Sc2Si3Ge (R-3m)

This crystal was derived from Sc2Al3Ge (R-3m) by replacing Al by Si.

Our DFT code relaxed the cell in r2SCAN, with our DFT code's soft PAW datasets, plane waves to 500 eV, Gaussian smearing of 0.1 eV. A copy was also relaxed with the hybrid HSE06 (our DFT code).

Computing times, on virtual CPUs of a shared AMD EPYC server
Method | k-points | One run
r2SCAN (our DFT code) | 8×8×8 | 33 s on 1 CPU
r2SCAN+SOC (our DFT code) | 8×8×8 | 55 s on 1 CPU
OFR2 (VASP) | 8×8×8 | not given
HISS (our DFT code) | 7×7×7 | 27 s on 4 CPUs
HSE06 (our DFT code) | 7×7×7 | 26 s on 4 CPUs
One run is the wall time to compute the 6-atom cell from scratch, at fixed geometry with those k-points, plus any analysis of its bands, orbitals and charges, which differs between methods.

A machine-learned potential finds that this structure, once disturbed, distorts and gains at least 79 meV per atom. The plasma energy is the unscreened one, from the bands' slopes on the Fermi surface, which was sampled on a fine grid of its own, and not on the k-mesh. It is not the plasmon's energy, which is shifted by transitions between bands. Among metals that have been measured, Drude fits to optical data mostly come within 10% of such values for simple and noble metals. They are up to about 40% lower for transition metals and their compounds, and lower still for strongly correlated ones. The mean over directions is a root mean square. The product ρλ of resistivity and mean free path follows from the Fermi surface alone, which was sampled on a fine grid of its own, and not on the k-mesh. It assumes one mean free path λ for all electrons, and gives neither ρ nor λ by itself. The smaller it is, the less resistivity a thin film's or wire's surfaces add. As a guide to real films it is rough: among metals that have been measured, fits to resistivity against thickness match it for some, and are larger for most, at times tenfold. The mean over directions is a harmonic one. HSE06 tends to make a metal's bands too wide and its moments too large, so a GGA is often nearer to measurement.

The crystal is trigonal (R-3m). Its primitive cell in POSCAR format:
Sc2Si3Ge
1.0
2.4668 1.4242 4.7049
-2.4668 1.4242 4.7049
0 -2.8484 4.7049
Si Sc Ge
3 2 1
Direct
0 0 0.5
0.5 0 0
0 0.5 0
0.3886 0.3886 0.3886
0.6114 0.6114 0.6114
0 0 0

At 0 K, PBEsol in our DFT code finds it unstable against strain.

Property | r2SCAN | HSE06
Formation energy (eV/atom) | −0.225 | −0.217
Volume per atom (Å³) | 16.53 | 16.80
Drude plasma energy (mean over directions), in eV | 5.59 | n/a
Resistivity times mean free path, ρλ (mean over directions), in 10⁻¹⁶ Ω m² | 8.9 | n/a

It has no band gap in r2SCAN. It has none in HISS or HSE06 either. AM05 in the program VASP disagrees on the formation energy, giving −0.371 eV/atom. PBEsol in our DFT code disagrees on the formation energy, giving −0.351 eV/atom.